Tetragonal RuPt2Ni2Ga5 from first principles

RuPt2Ni2Ga5 was derived from RuPt2Ni2Al5 (P4mm; itself made from NiAl by substitution) by replacing Al by Ga.

Method
PBEsol: plane-wave DFT (VASP), gave the structure
PET-OMat-S: machine-learned potential, relaxed for itself

Computing times, on virtual CPUs of a shared Intel Xeon server
Method | k-points | One run
PBEsol (VASP) | 11×11×2 | not given
r2SCAN (GPAW) | 11×11×2 | 2.9 min on 8 CPUs
TM (VASP) | 11×11×2 | not given
PET-OMat-S | n/a | under 1 s on 1 CPU
One run is the wall time to compute the 10-atom cell from scratch, at fixed geometry with those k-points, plus any analysis of its bands, orbitals and charges, which differs between methods.

The properties listed below are for a state with no moment on Ni. The density of states is a broadened average over interpolated bands, and can be 20% or more from the value at the Fermi level itself.

Properties
Formation energy (eV/atom): PBEsol gives −0.441, PET-OMat-S gives −0.398
Volume per atom (Å³): PBEsol gives 13.31, PET-OMat-S gives 13.90
Bulk modulus (GPa): PET-OMat-S gives 160
Density of states at E_F (states/eV per atom): PBEsol gives 0.43

It has no band gap in PBEsol.

Stability
At 0 K, PET-OMat-S finds no imaginary vibration in a supercell of 40 atoms.

Structure
The crystal is tetragonal (P4mm). Its primitive cell in POSCAR format:
RuPt2Ni2Ga5
1.0
3.0345 0 0
0 3.0345 0
0 0 14.4502
Ga Ni Ru Pt
5 2 1 2
Direct
0.5 0.5 0.9105
0.5 0.5 0.6911
0.5 0.5 0.4953
0.5 0.5 0.3098
0.5 0.5 0.0934
0 0 0.0005
0 0 0.3995
0 0 0.5942
0 0 0.8025
0 0 0.2031